Computed properties of Bi2S2Te (I41md)

Bi2S2Te was modelled from Ga2S2Te (I41md) by replacing Ga by Bi.

How was it computed?
PBE: plane-wave DFT (VASP), gave the structure
PBE0@PBE: hybrid DFT (GPAW), at the PBE geometry

Computing times, on virtual CPUs of a shared server
Method | k-points | One run
PBE (VASP) | 6×6×6 | not given
GLLB-SC (GPAW) | 6×6×6 | 14 min on 2 CPUs
PBE0@PBE (GPAW) | 3×3×3 | 5.6 min on 4 CPUs
One run is the wall time to compute the 10-atom cell from scratch, at fixed geometry with those k-points, plus any analysis of its bands, orbitals and charges, which differs between methods.

The cell's proportions changed by 42% as it relaxed. A machine-learned potential finds that this structure, once disturbed, distorts and gains at least 120 meV per atom. The PBE0@PBE k-mesh misses a band edge, which was reached by a step of 0.16 eV along the PBE bands. Spin-orbit coupling is left out of the properties listed below, though the crystal holds Bi and Te. The formation energy's elemental references include the S8 molecule. In PBE, the conduction edge lies off the points of symmetry and was only roughly located, which at times puts the electron mass 10% or more off.

Where are the atoms?
The crystal is tetragonal (I41md). Its primitive cell in JSON:
{"lattice_angstrom": [[-3.5453, 3.5453, 7.234], [3.5453, -3.5453, 7.234], [3.5453, 3.5453, -7.234]], "species": ["S", "S", "S", "S", "Bi", "Bi", "Bi", "Bi", "Te", "Te"], "fractional": [[0.139, 0.3838, 0.7552], [0.1338, 0.8786, 0.7448], [0.1338, 0.389, 0.2552], [0.6286, 0.3838, 0.2448], [0.9156, 0.6709, 0.7553], [0.9103, 0.1656, 0.7447], [0.9156, 0.1603, 0.2447], [0.4209, 0.1656, 0.2553], [0.4928, 0.9928, 0.5], [0.7428, 0.7428, 0.0]]}

What does the calculation predict?
Property | PBE | PBE0@PBE
Band gap (eV) | 1.38 | 2.66
Formation energy (eV/atom) | −0.102 | n/a
Volume per atom (Å³) | 36.37 | n/a
Harmonic-mean electron mass (m_e) | 1.045 | n/a

In PBE the gap is nearly direct; the valence edge is mainly Te p and S p; the conduction edge is mainly Bi p and S p.

What is known of its stability?
At 0 K, the machine-learned potential PET-MAD-S 1.6 finds a vibration that is very soft or unstable.